Trigonal Sn3Cd3Se5Te from first principles

Sn3Cd3Se5Te was built from Sn3Ge3Se5Te (P3m1; itself made from GeSe by substitution) by replacing Ge by Cd.

Method
The geometry is from PBEsol (GPAW, 550 eV cutoff) under symmetry constraints. Single-point runs followed with the hybrid M06-SX (VASP). Values from the machine-learned potential MACE-MPA-0 follow a separate relaxation.

Computing times, on virtual CPUs of a shared Intel Xeon server
Method | k-points | One run
PBEsol (GPAW) | 8×8×2 | 2.4 min on 4 CPUs
HSE06 (VASP) | 4×4×1 | not given
M06-SX (VASP) | 4×4×1 | not given
MACE-MPA-0 | n/a | under 1 s on 1 CPU
One run is the wall time to compute the 12-atom cell from scratch, at fixed geometry with those k-points, plus any analysis of its bands, orbitals and charges, which differs between methods.

A machine-learned potential finds that this structure, once disturbed, distorts and gains at least 50 meV per atom. Spin-orbit coupling is left out of the properties listed below, though the crystal holds Te. M06-SX is a screened hybrid meta-GGA of the Minnesota family, meant for both molecules and solids.

Structure
The crystal is trigonal (P3m1). Its primitive cell in fractional coordinates:
a, b, c = 4.15, 4.15, 20.05 Å; α, β, γ = 90°, 90°, 120°
Cd 0.3333 0.6667 0.1541
Cd 0.3333 0.6667 0.6739
Cd 0.6667 0.3333 0.8278
Se 0.6667 0.3333 0.0796
Se 0.3333 0.6667 0.4256
Se 0.6667 0.3333 0.5982
Se 0 0 0.7516
Se 0.3333 0.6667 0.9055
Sn 0 0 0.9907
Sn 0.6667 0.3333 0.3394
Sn 0 0 0.5116
Te 0 0 0.2421

Stability
At 0 K, MACE-MPA-0 finds no imaginary vibration in a supercell of 48 atoms.

Properties
Band gap (eV): PBEsol gives 0.00, M06-SX gives 0.16
Formation energy (eV/atom): PBEsol gives −0.418, MACE-MPA-0 gives −0.435
Volume per atom (Å³): PBEsol gives 24.92, MACE-MPA-0 gives 26.51
Bulk modulus (GPa): MACE-MPA-0 gives 47

It has no band gap in PBEsol.